Relaxed structures: InGaSb2

In InGaSb2, a fraction x of the Sb atoms was replaced by As. Every composition used one cell of 8 atoms with 4 of these sites, and the atoms and the lattice relaxed.

InGaSb2 (P4/nmm), relaxed in PBEsol:
{"group": "P4/nmm", "origin": 2, "cell": {"a": 5.659, "c": 6.257}, "sites": [["Ga", "2b", 0.25, 0.75, 0.5], ["In", "2a", 0.25, 0.75, 0], ["Sb", "2c", 0.25, 0.25, 0.1467], ["Sb", "2c", 0.25, 0.25, 0.6129]]}

InGaSb2 (P4/nmm), relaxed in r2SCAN+SOC:
{"group": "P4/nmm", "origin": 2, "cell": {"a": 5.738, "c": 6.388}, "sites": [["Ga", "2b", 0.25, 0.75, 0.5], ["In", "2a", 0.25, 0.75, 0], ["Sb", "2c", 0.25, 0.25, 0.1358], ["Sb", "2c", 0.25, 0.25, 0.5855]]}

InGaSb2 (P4/nmm), relaxed in HISS:
{"group": "P4/nmm", "origin": 2, "cell": {"a": 5.67, "c": 6.467}, "sites": [["Ga", "2b", 0.25, 0.75, 0.5], ["In", "2a", 0.25, 0.75, 0], ["Sb", "2c", 0.25, 0.25, 0.1458], ["Sb", "2c", 0.25, 0.25, 0.5874]]}

InGaSb2 (P4/nmm), relaxed in HSE06:
{"group": "P4/nmm", "origin": 2, "cell": {"a": 5.69, "c": 6.436}, "sites": [["Ga", "2b", 0.25, 0.75, 0.5], ["In", "2a", 0.25, 0.75, 0], ["Sb", "2c", 0.25, 0.25, 0.1472], ["Sb", "2c", 0.25, 0.25, 0.5971]]}

In2Ga2Sb3As (P4mm), relaxed in r2SCAN:
{"group": "P4mm", "cell": {"a": 5.654, "c": 6.375}, "sites": [["As", "1a", 0, 0, 0.5588], ["Ga", "2c", 0, 0.5, 0.5147], ["In", "2c", 0, 0.5, 0.0007], ["Sb", "1a", 0, 0, 0.1509], ["Sb", "1b", 0.5, 0.5, 0.4055], ["Sb", "1b", 0.5, 0.5, 0.8541]]}

In2Ga2Sb3As (P4mm), relaxed in PBEsol:
{"group": "P4mm", "cell": {"a": 5.564, "c": 6.26}, "sites": [["As", "1a", 0, 0, 0.5791], ["Ga", "2c", 0, 0.5, 0.5198], ["In", "2c", 0, 0.5, 0.0072], ["Sb", "1a", 0, 0, 0.1586], ["Sb", "1b", 0.5, 0.5, 0.3684], ["Sb", "1b", 0.5, 0.5, 0.84]]}

In2Ga2Sb3As (P4mm), relaxed in r2SCAN+SOC:
{"group": "P4mm", "cell": {"a": 5.653, "c": 6.372}, "sites": [["As", "1a", 0, 0, 0.5584], ["Ga", "2c", 0, 0.5, 0.5153], ["In", "2c", 0, 0.5, 0.001], ["Sb", "1a", 0, 0, 0.1501], ["Sb", "1b", 0.5, 0.5, 0.4045], ["Sb", "1b", 0.5, 0.5, 0.8543]]}

In2Ga2Sb3As (P4mm), relaxed in HISS:
{"group": "P4mm", "cell": {"a": 5.56, "c": 6.522}, "sites": [["As", "1a", 0, 0, 0.5499], ["Ga", "2c", 0, 0.5, 0.5268], ["In", "2c", 0, 0.5, 0.0016], ["Sb", "1a", 0, 0, 0.1533], ["Sb", "1b", 0.5, 0.5, 0.4007], ["Sb", "1b", 0.5, 0.5, 0.8393]]}

In2Ga2Sb3As (P4mm), relaxed in HSE06:
{"group": "P4mm", "cell": {"a": 5.59, "c": 6.466}, "sites": [["As", "1a", 0, 0, 0.5584], ["Ga", "2c", 0, 0.5, 0.5241], ["In", "2c", 0, 0.5, 0.0061], ["Sb", "1a", 0, 0, 0.1559], ["Sb", "1b", 0.5, 0.5, 0.3859], ["Sb", "1b", 0.5, 0.5, 0.8394]]}

InGaSbAs (P4/nmm), relaxed in r2SCAN:
{"group": "P4/nmm", "origin": 2, "cell": {"a": 5.658, "c": 5.975}, "sites": [["As", "2c", 0.25, 0.25, 0.115], ["Ga", "2b", 0.25, 0.75, 0.5], ["In", "2a", 0.25, 0.75, 0], ["Sb", "2c", 0.25, 0.25, 0.558]]}

InGaSbAs (P4/nmm), relaxed in PBEsol:
{"group": "P4/nmm", "origin": 2, "cell": {"a": 5.528, "c": 5.942}, "sites": [["As", "2c", 0.25, 0.25, 0.1267], ["Ga", "2b", 0.25, 0.75, 0.5], ["In", "2a", 0.25, 0.75, 0], ["Sb", "2c", 0.25, 0.25, 0.5955]]}

InGaSbAs (P4/nmm), relaxed in r2SCAN+SOC:
{"group": "P4/nmm", "origin": 2, "cell": {"a": 5.666, "c": 5.959}, "sites": [["As", "2c", 0.25, 0.25, 0.1123], ["Ga", "2b", 0.25, 0.75, 0.5], ["In", "2a", 0.25, 0.75, 0], ["Sb", "2c", 0.25, 0.25, 0.5564]]}

InGaSbAs (P4/nmm), relaxed in HISS:
{"group": "P4/nmm", "origin": 2, "cell": {"a": 5.559, "c": 6.099}, "sites": [["As", "2c", 0.25, 0.25, 0.13], ["Ga", "2b", 0.25, 0.75, 0.5], ["In", "2a", 0.25, 0.75, 0], ["Sb", "2c", 0.25, 0.25, 0.5687]]}

InGaSbAs (P4/nmm), relaxed in HSE06:
{"group": "P4/nmm", "origin": 2, "cell": {"a": 5.54, "c": 6.06}, "sites": [["As", "2c", 0.25, 0.25, 0.1288], ["Ga", "2b", 0.25, 0.75, 0.5], ["In", "2a", 0.25, 0.75, 0], ["Sb", "2c", 0.25, 0.25, 0.5951]]}

In2Ga2SbAs3 (P4mm), relaxed in PBEsol:
{"group": "P4mm", "cell": {"a": 5.446, "c": 5.927}, "sites": [["As", "1a", 0, 0, 0.1404], ["As", "1a", 0, 0, 0.5525], ["As", "1b", 0.5, 0.5, 0.8606], ["Ga", "2c", 0, 0.5, 0.5206], ["In", "2c", 0, 0.5, 0.008], ["Sb", "1b", 0.5, 0.5, 0.3894]]}

In2Ga2SbAs3 (P4mm), relaxed in r2SCAN+SOC:
{"group": "P4mm", "cell": {"a": 5.559, "c": 5.946}, "sites": [["As", "1a", 0, 0, 0.1332], ["As", "1a", 0, 0, 0.5379], ["As", "1b", 0.5, 0.5, 0.8801], ["Ga", "2c", 0, 0.5, 0.5081], ["In", "2c", 0, 0.5, 0.0003], ["Sb", "1b", 0.5, 0.5, 0.432]]}

In2Ga2SbAs3 (P4mm), relaxed in HISS:
{"group": "P4mm", "cell": {"a": 5.415, "c": 6.094}, "sites": [["As", "1a", 0, 0, 0.1403], ["As", "1a", 0, 0, 0.5344], ["As", "1b", 0.5, 0.5, 0.8578], ["Ga", "2c", 0, 0.5, 0.5311], ["In", "2c", 0, 0.5, 0.0078], ["Sb", "1b", 0.5, 0.5, 0.3896]]}

In2Ga2SbAs3 (P4mm), relaxed in HSE06:
{"group": "P4mm", "cell": {"a": 5.441, "c": 6.1}, "sites": [["As", "1a", 0, 0, 0.1412], ["As", "1a", 0, 0, 0.5382], ["As", "1b", 0.5, 0.5, 0.8564], ["Ga", "2c", 0, 0.5, 0.5311], ["In", "2c", 0, 0.5, 0.0097], ["Sb", "1b", 0.5, 0.5, 0.3824]]}

InGaAs2 (P4/nmm), relaxed in r2SCAN:
{"group": "P4/nmm", "origin": 2, "cell": {"a": 5.451, "c": 5.938}, "sites": [["As", "2c", 0.25, 0.25, 0.1387], ["As", "2c", 0.25, 0.25, 0.5448], ["Ga", "2b", 0.25, 0.75, 0.5], ["In", "2a", 0.25, 0.75, 0]]}

InGaAs2 (P4/nmm), relaxed in PBEsol:
{"group": "P4/nmm", "origin": 2, "cell": {"a": 5.385, "c": 5.844}, "sites": [["As", "2c", 0.25, 0.25, 0.1451], ["As", "2c", 0.25, 0.25, 0.564], ["Ga", "2b", 0.25, 0.75, 0.5], ["In", "2a", 0.25, 0.75, 0]]}

InGaAs2 (P4/nmm), relaxed in r2SCAN+SOC:
{"group": "P4/nmm", "origin": 2, "cell": {"a": 5.454, "c": 5.93}, "sites": [["As", "2c", 0.25, 0.25, 0.1378], ["As", "2c", 0.25, 0.25, 0.5444], ["Ga", "2b", 0.25, 0.75, 0.5], ["In", "2a", 0.25, 0.75, 0]]}

InGaAs2 (P4/nmm), relaxed in HISS:
{"group": "P4/nmm", "origin": 2, "cell": {"a": 5.345, "c": 6.157}, "sites": [["As", "2c", 0.25, 0.25, 0.1474], ["As", "2c", 0.25, 0.25, 0.5406], ["Ga", "2b", 0.25, 0.75, 0.5], ["In", "2a", 0.25, 0.75, 0]]}

InGaAs2 (P4/nmm), relaxed in HSE06:
{"group": "P4/nmm", "origin": 2, "cell": {"a": 5.367, "c": 6.158}, "sites": [["As", "2c", 0.25, 0.25, 0.1498], ["As", "2c", 0.25, 0.25, 0.5474], ["Ga", "2b", 0.25, 0.75, 0.5], ["In", "2a", 0.25, 0.75, 0]]}
